Relaxed structures: TaNbC2

One point defect at a time was put into TaNbC2: Ta-on-Nb antisite; Ta vacancy; O interstitial. The perfect cell has 28 atoms. Its lattice was held, and the atoms relaxed.

A neutral Ta-on-Nb antisite in TaNbC2 (R-3m), 28-atom cell, relaxed in PBE (VASP):
{"group": "R-3", "cell": {"a": 8.381, "c": 15.535}, "sites": [["C", "6c", 0, 0, 0.2517], ["C", "18f", 0.0475, 0.2386, 0.9179], ["C", "18f", 0.0475, 0.2365, 0.4161], ["Nb", "18f", 0.0463, 0.2357, 0.1661], ["Ta", "3a", 0, 0, 0], ["Ta", "3b", 0, 0, 0.5], ["Ta", "18f", 0.0473, 0.2396, 0.6673]]}

A neutral O interstitial in TaNbC2 (R-3m), 28-atom cell, relaxed in PBE (VASP):
29
Lattice="4.7516 -0.9144 -5.1783 3.1677 3.6578 5.1783 1.5839 -4.5722 5.1783" pbc="T T T"
O 4.018 -0.495 -3.545
C 4.82 -0.893 -1.267
Ta 4.727 -2.687 -0.053
Ta 3.232 -0.009 -0.043
Ta 6.389 -0.009 0.044
C 4.499 -4.426 1.166
C 3.174 -1.817 1.256
C 6.353 -1.849 1.27
C 1.67 0.904 1.266
C 4.776 0.894 1.259
C 7.971 0.851 1.274
Nb 3.246 1.789 2.549
Nb 3.113 -3.601 2.574
Nb 4.76 -0.98 2.585
Nb 1.638 -0.935 2.588
Nb 8.008 -0.942 2.585
Nb 6.504 -3.541 2.703
Nb 6.269 1.639 2.679
C 4.743 -2.792 3.856
C 1.57 -2.746 3.934
C 7.971 -2.739 3.927
C 3.179 -0.023 3.898
C 6.344 -0.043 3.876
C 4.812 2.709 3.859
Ta 3.303 3.555 5.014
Ta 6.243 -1.793 5.127
Ta 3.153 -1.882 5.177
Ta 4.758 0.863 5.184
C 4.741 -0.947 6.446
